Relaxed structures: PbAs2S4

Hydrostatic pressure was applied to PbAs2S4. The atoms and the lattice relaxed at each pressure.

PbAs2S4 (Pnma), at 2 GPa, relaxed in PBE (GPAW):
{"group": "Pnma", "cell": {"a": 9.054, "b": 3.728, "c": 18.096}, "sites": [["As", "4c", 0.0078, 0.75, 0.3868], ["As", "4c", 0.1649, 0.75, 0.9894], ["Pb", "4c", 0.1565, 0.25, 0.1898], ["S", "4c", 0.0144, 0.25, 0.9165], ["S", "4c", 0.1144, 0.25, 0.7242], ["S", "4c", 0.1691, 0.25, 0.3549], ["S", "4c", 0.1839, 0.75, 0.5449]]}

PbAs2S4 (Pnma), at 4 GPa, relaxed in PBE (GPAW):
{"group": "Pnma", "cell": {"a": 8.847, "b": 3.701, "c": 17.853}, "sites": [["As", "4c", 0.0098, 0.75, 0.3881], ["As", "4c", 0.1666, 0.75, 0.9878], ["Pb", "4c", 0.1511, 0.25, 0.1915], ["S", "4c", 0.0171, 0.25, 0.9155], ["S", "4c", 0.1113, 0.25, 0.7257], ["S", "4c", 0.1759, 0.25, 0.355], ["S", "4c", 0.1796, 0.75, 0.5448]]}

PbAs2S4 (Pnma), at 8 GPa, relaxed in PBE (GPAW):
{"group": "Pnma", "cell": {"a": 8.569, "b": 3.655, "c": 17.566}, "sites": [["As", "4c", 0.0127, 0.75, 0.3884], ["As", "4c", 0.1697, 0.75, 0.9867], ["Pb", "4c", 0.1417, 0.25, 0.1925], ["S", "4c", 0.0198, 0.25, 0.9145], ["S", "4c", 0.1091, 0.25, 0.7278], ["S", "4c", 0.174, 0.75, 0.5451], ["S", "4c", 0.1844, 0.25, 0.3539]]}
